Relaxed structures: TaPd2

Biaxial strain was applied to TaPd2 in the (001) plane. Positive strain is tensile. The atoms and the rest of the lattice relaxed, so that the only stress is the imposed one.

TaPd2 (Cmcm), -0.8% biaxial strain in the (001) plane, relaxed in PBEsol (our DFT code):
{"group": "Cmcm", "cell": {"a": 8.292, "b": 4.693, "c": 4.743}, "sites": [["Pd", "8g", 0.1635, 0.2498, 0.75], ["Ta", "4c", 0, 0.2501, 0.25]]}

TaPd2 (Cmcm), -0.8% biaxial strain in the (001) plane, relaxed in LDA (VASP):
{"group": "Cmcm", "cell": {"a": 8.234, "b": 4.669, "c": 4.716}, "sites": [["Pd", "8g", 0.1637, 0.2496, 0.75], ["Ta", "4c", 0, 0.2503, 0.25]]}

TaPd2 (Cmcm), -0.8% biaxial strain in the (001) plane, relaxed in r2SCAN (our DFT code) (doubtful):
{"group": "Fmmm", "cell": {"a": 4.707, "b": 4.771, "c": 8.344}, "sites": [["Pd", "8i", 0, 0, 0.3369], ["Ta", "4a", 0, 0, 0]]}

TaPd2 (Cmcm), -0.8% biaxial strain in the (001) plane, relaxed in r2SCAN-L (VASP) (doubtful):
{"group": "Fmmm", "cell": {"a": 4.73, "b": 4.794, "c": 8.4}, "sites": [["Pd", "8i", 0, 0, 0.3369], ["Ta", "4a", 0, 0, 0]]}

TaPd2 (Cmcm), -0.8% biaxial strain in the (001) plane, relaxed in HSE06 (our DFT code) (doubtful):
{"group": "Fmmm", "cell": {"a": 4.7, "b": 4.762, "c": 8.336}, "sites": [["Pd", "8i", 0, 0, 0.3372], ["Ta", "4a", 0, 0, 0]]}

TaPd2 (Cmcm), +0.8% biaxial strain in the (001) plane, relaxed in PBEsol (our DFT code):
{"group": "Cmcm", "cell": {"a": 8.426, "b": 4.768, "c": 4.67}, "sites": [["Pd", "8g", 0.1632, 0.2187, 0.25], ["Ta", "4c", 0, 0.2686, 0.75]]}

TaPd2 (Cmcm), +0.8% biaxial strain in the (001) plane, relaxed in LDA (VASP):
{"group": "Cmcm", "cell": {"a": 8.367, "b": 4.745, "c": 4.618}, "sites": [["Pd", "8g", 0.1641, 0.2077, 0.25], ["Ta", "4c", 0, 0.277, 0.75]]}

TaPd2 (Cmcm), +0.8% biaxial strain in the (001) plane, relaxed in r2SCAN-L (VASP) (doubtful):
{"group": "Cmcm", "cell": {"a": 8.536, "b": 4.806, "c": 4.741}, "sites": [["Pd", "8g", 0.1622, 0.2404, 0.25], ["Ta", "4c", 0, 0.2556, 0.75]]}

TaPd2 (Cmcm), +1.6% biaxial strain in the (001) plane, relaxed in PBEsol (our DFT code):
{"group": "Cmcm", "cell": {"a": 8.492, "b": 4.806, "c": 4.622}, "sites": [["Pd", "8g", 0.1634, 0.2078, 0.25], ["Ta", "4c", 0, 0.275, 0.75]]}

TaPd2 (Cmcm), +1.6% biaxial strain in the (001) plane, relaxed in LDA (VASP):
{"group": "Cmcm", "cell": {"a": 8.433, "b": 4.782, "c": 4.55}, "sites": [["Pd", "8g", 0.1647, 0.1926, 0.25], ["Ta", "4c", 0, 0.2896, 0.75]]}

TaPd2 (Cmcm), +1.6% biaxial strain in the (001) plane, relaxed in r2SCAN (our DFT code) (doubtful):
{"group": "Cmcm", "cell": {"a": 8.546, "b": 4.821, "c": 4.689}, "sites": [["Pd", "8g", 0.1617, 0.2319, 0.25], ["Ta", "4c", 0, 0.2592, 0.75]]}

TaPd2 (Cmcm), +1.6% biaxial strain in the (001) plane, relaxed in r2SCAN-L (VASP) (doubtful):
{"group": "Cmcm", "cell": {"a": 8.603, "b": 4.844, "c": 4.71}, "sites": [["Pd", "8g", 0.1618, 0.2315, 0.25], ["Ta", "4c", 0, 0.2601, 0.75]]}

TaPd2 (Cmcm), +1.6% biaxial strain in the (001) plane, other dimensions held, relaxed in PBEsol (our DFT code):
{"group": "Cmcm", "cell": {"a": 8.492, "b": 4.806, "c": 4.706}, "sites": [["Pd", "8g", 0.1624, 0.2234, 0.25], ["Ta", "4c", 0, 0.2647, 0.75]]}

TaPd2 (Cmcm), +1.6% biaxial strain in the (001) plane, other dimensions held, relaxed in LDA (VASP):
{"group": "Cmcm", "cell": {"a": 8.433, "b": 4.782, "c": 4.672}, "sites": [["Pd", "8g", 0.1631, 0.2179, 0.25], ["Ta", "4c", 0, 0.2685, 0.75]]}

TaPd2 (Cmcm), +1.6% biaxial strain in the (001) plane, other dimensions held, relaxed in r2SCAN-L (VASP) (doubtful):
{"group": "Cmcm", "cell": {"a": 8.603, "b": 4.844, "c": 4.769}, "sites": [["Pd", "8g", 0.1616, 0.2416, 0.25], ["Ta", "4c", 0, 0.2547, 0.75]]}
